Relaxed structures: La2AgInSb4

Hydrostatic pressure was applied to La2AgInSb4. The atoms and the lattice relaxed at each pressure.

La2AgInSb4 (P-4m2), unstable to distortion according to a learned potential, relaxed in PBEsol (SIESTA):
{"group": "P-4m2", "cell": {"a": 4.435, "c": 10.973}, "sites": [["Ag", "1b", 0.5, 0.5, 0], ["In", "1a", 0, 0, 0], ["La", "2g", 0, 0.5, 0.2723], ["Sb", "1c", 0.5, 0.5, 0.5], ["Sb", "1d", 0, 0, 0.5], ["Sb", "2g", 0, 0.5, 0.8068]]}

La2AgInSb4 (P-4m2), at 1.5 GPa, relaxed in r2SCAN (VASP):
{"group": "P-4m2", "cell": {"a": 4.412, "c": 11.284}, "sites": [["Ag", "1b", 0.5, 0.5, 0], ["In", "1a", 0, 0, 0], ["La", "2g", 0, 0.5, 0.2788], ["Sb", "1c", 0.5, 0.5, 0.5], ["Sb", "1d", 0, 0, 0.5], ["Sb", "2g", 0, 0.5, 0.8133]]}

La2AgInSb4 (P-4m2), at 1.5 GPa, relaxed in PBE (VASP):
{"group": "P-4m2", "cell": {"a": 4.445, "c": 11.065}, "sites": [["Ag", "1b", 0.5, 0.5, 0], ["In", "1a", 0, 0, 0], ["La", "2g", 0, 0.5, 0.2741], ["Sb", "1c", 0.5, 0.5, 0.5], ["Sb", "1d", 0, 0, 0.5], ["Sb", "2g", 0, 0.5, 0.8055]]}

La2AgInSb4 (P-4m2), at 1.5 GPa, relaxed in PBEsol (SIESTA):
{"group": "P-4m2", "cell": {"a": 4.413, "c": 10.813}, "sites": [["Ag", "1b", 0.5, 0.5, 0], ["In", "1a", 0, 0, 0], ["La", "2g", 0, 0.5, 0.2709], ["Sb", "1c", 0.5, 0.5, 0.5], ["Sb", "1d", 0, 0, 0.5], ["Sb", "2g", 0, 0.5, 0.8057]]}

La2AgInSb4 (P-4m2), at 3 GPa, relaxed in r2SCAN (VASP):
{"group": "P-4m2", "cell": {"a": 4.389, "c": 11.123}, "sites": [["Ag", "1b", 0.5, 0.5, 0], ["In", "1a", 0, 0, 0], ["La", "2g", 0, 0.5, 0.2771], ["Sb", "1c", 0.5, 0.5, 0.5], ["Sb", "1d", 0, 0, 0.5], ["Sb", "2g", 0, 0.5, 0.8122]]}

La2AgInSb4 (P-4m2), at 3 GPa, relaxed in PBE (VASP):
{"group": "P-4m2", "cell": {"a": 4.422, "c": 10.898}, "sites": [["Ag", "1b", 0.5, 0.5, 0], ["In", "1a", 0, 0, 0], ["La", "2g", 0, 0.5, 0.2724], ["Sb", "1c", 0.5, 0.5, 0.5], ["Sb", "1d", 0, 0, 0.5], ["Sb", "2g", 0, 0.5, 0.8041]]}

La2AgInSb4 (P-4m2), at 3 GPa, relaxed in PBEsol (SIESTA):
{"group": "P-4m2", "cell": {"a": 4.391, "c": 10.686}, "sites": [["Ag", "1b", 0.5, 0.5, 0], ["In", "1a", 0, 0, 0], ["La", "2g", 0, 0.5, 0.2697], ["Sb", "1c", 0.5, 0.5, 0.5], ["Sb", "1d", 0, 0, 0.5], ["Sb", "2g", 0, 0.5, 0.8045]]}

La2AgInSb4 (P-4m2), at 6 GPa, relaxed in r2SCAN (VASP):
{"group": "P-4m2", "cell": {"a": 4.35, "c": 10.845}, "sites": [["Ag", "1b", 0.5, 0.5, 0], ["In", "1a", 0, 0, 0], ["La", "2g", 0, 0.5, 0.2741], ["Sb", "1c", 0.5, 0.5, 0.5], ["Sb", "1d", 0, 0, 0.5], ["Sb", "2g", 0, 0.5, 0.8101]]}

La2AgInSb4 (P-4m2), at 6 GPa, relaxed in PBE (VASP):
{"group": "P-4m2", "cell": {"a": 4.38, "c": 10.634}, "sites": [["Ag", "1b", 0.5, 0.5, 0], ["In", "1a", 0, 0, 0], ["La", "2g", 0, 0.5, 0.2698], ["Sb", "1c", 0.5, 0.5, 0.5], ["Sb", "1d", 0, 0, 0.5], ["Sb", "2g", 0, 0.5, 0.8016]]}

La2AgInSb4 (P-4m2), at 6 GPa, relaxed in PBEsol (SIESTA):
{"group": "P-4m2", "cell": {"a": 4.355, "c": 10.451}, "sites": [["Ag", "1b", 0.5, 0.5, 0], ["In", "1a", 0, 0, 0], ["La", "2g", 0, 0.5, 0.2678], ["Sb", "1c", 0.5, 0.5, 0.5], ["Sb", "1d", 0, 0, 0.5], ["Sb", "2g", 0, 0.5, 0.8026]]}
